Crystal record: Sc2AlP (Cmcm)

This crystal was built from Sc2GaP (Cmcm) by replacing Ga by Al.

How was it computed?
r2SCAN: meta-GGA DFT (our DFT code), gave the structure
HISS: hybrid DFT (our DFT code), relaxed for itself
PBEsol: plane-wave DFT (our DFT code), relaxed for itself

Computing times, on virtual CPUs of a shared AMD EPYC server
Method | k-points | One run
r2SCAN (our DFT code) | 10×10×10 | 2 min on 1 CPU
PBEsol (our DFT code) | 10×10×10 | 57 s on 1 CPU
mBEEF (VASP) | 10×10×10 | not given
LAK (VASP) | 10×10×10 | not given
HISS (our DFT code) | 8×8×8 | 56 s on 8 CPUs
One run is the wall time to compute the 8-atom cell from scratch, at fixed geometry with those k-points, plus any analysis of its bands, orbitals and charges, which differs between methods.

The formation energy's elemental references include orthorhombic P. HISS tends to make a metal's bands too wide and its moments too large, so a GGA is often nearer to measurement. HISS is a doubly range-separated hybrid on PBE, with exact exchange only at middle range. The density of states is a broadened average over interpolated bands, and can be 20% or more from the value at the Fermi level itself.

Where are the atoms?
The crystal is orthorhombic (Cmcm). Its primitive cell in JSON:
{"lattice_angstrom": [[0.6399, -3.6417, 0.0], [0.0, 0.0, 3.9824], [-10.3474, -3.6954, 0.0]], "species": ["P", "P", "Sc", "Sc", "Sc", "Sc", "Al", "Al"], "fractional": [[0.1903, 0.75, 0.6194], [0.8097, 0.25, 0.3806], [0.0738, 0.75, 0.8523], [0.9262, 0.25, 0.1477], [0.3104, 0.75, 0.3792], [0.6896, 0.25, 0.6208], [0.4623, 0.75, 0.0754], [0.5377, 0.25, 0.9246]]}

What is known of its stability?
At 0 K, r2SCAN finds no imaginary vibration at the zone centre.

What does the calculation predict?
Formation energy (eV/atom): r2SCAN gives −1.044, PBEsol gives −0.946
Volume per atom (Å³): r2SCAN gives 19.94, HISS gives 19.77, PBEsol gives 19.32
Bulk modulus (GPa): PBEsol gives 85
Density of states at E_F (states/eV per atom): r2SCAN gives 0.36, HISS gives 0.27, PBEsol gives 0.39

It has no band gap in r2SCAN, and the states at the Fermi level are mainly Sc d. It has none in HISS either.